Relaxed structures: Ti4AlSb

The outermost plane of Ti on both faces of a (110) film of Ti4AlSb was replaced by Sc or Ta. The film has 18 atoms in its cell. They relaxed, at the in-plane lattice that an earlier step gave it.

A (110) film of Ti4AlSb, about 10 Å thick (on the ordered crystal's own axes), relaxed in PBEsol:
18
Lattice="6.1665 0 0 -1.518 4.836 0 0 0 22.0664" pbc="T T F"
Ti 4.777 0.647 6.682
Ti 1.378 0.748 6.685
Sb 1.524 3.428 7.516
Al 4.69 3.358 7.548
Ti 3.147 1.297 8.725
Ti -0.058 1.357 8.821
Ti -0.012 4.138 9.903
Ti 3.167 4.106 9.891
Sb 1.565 2.037 11.033
Al 4.648 2.037 11.033
Ti 1.624 4.772 12.163
Ti 4.612 4.804 12.176
Ti 3.189 2.717 13.245
Ti -0.016 2.777 13.342
Al 4.607 0.717 14.519
Sb 1.606 0.647 14.55
Ti 1.753 3.326 15.382
Ti 4.52 3.428 15.384

A (110) film of Ti4AlSb, about 10 Å thick (on the ordered crystal's own axes), with Sc for the outermost Ti, spin-polarized, relaxed in PBEsol:
18
Lattice="6.1665 0 0 -1.518 4.836 0 0 0 21.7029" pbc="T T F"
Sc 1.544 0.77 6.233
Sc 4.622 0.777 6.192
Sb 1.571 3.441 7.409
Al 4.65 3.482 7.415
Ti 3.165 1.318 8.592
Ti -0.059 1.35 8.578
Ti -0.022 4.131 9.727
Ti 3.177 4.119 9.724
Sb 1.565 2.037 10.851
Al 4.648 2.037 10.851
Ti 1.634 4.779 11.976
Ti 4.602 4.791 11.979
Ti 3.19 2.724 13.125
Ti -0.035 2.756 13.111
Sb 1.56 0.633 14.294
Al 4.647 0.592 14.288
Sc 1.586 3.304 15.47
Sc 4.675 3.298 15.511

A (110) film of Ti4AlSb, about 10 Å thick (on the ordered crystal's own axes), with Ta for the outermost Ti, relaxed in PBEsol:
18
Lattice="6.1665 0 0 -1.518 4.836 0 0 0 21.7029" pbc="T T F"
Ta 4.769 0.718 6.51
Ta 1.344 0.755 6.503
Sb 1.519 3.435 7.291
Al 4.667 3.37 7.357
Ti 3.152 1.315 8.527
Ti -0.047 1.372 8.652
Ti -0.005 4.13 9.726
Ti 3.154 4.098 9.724
Sb 1.565 2.037 10.851
Al 4.648 2.037 10.851
Ti 1.618 4.78 11.977
Ti 4.625 4.812 11.979
Ti 3.178 2.702 13.051
Ti -0.021 2.759 13.176
Al 4.63 0.705 14.346
Sb 1.611 0.639 14.412
Ta 1.786 3.319 15.2
Ta 4.528 3.356 15.193
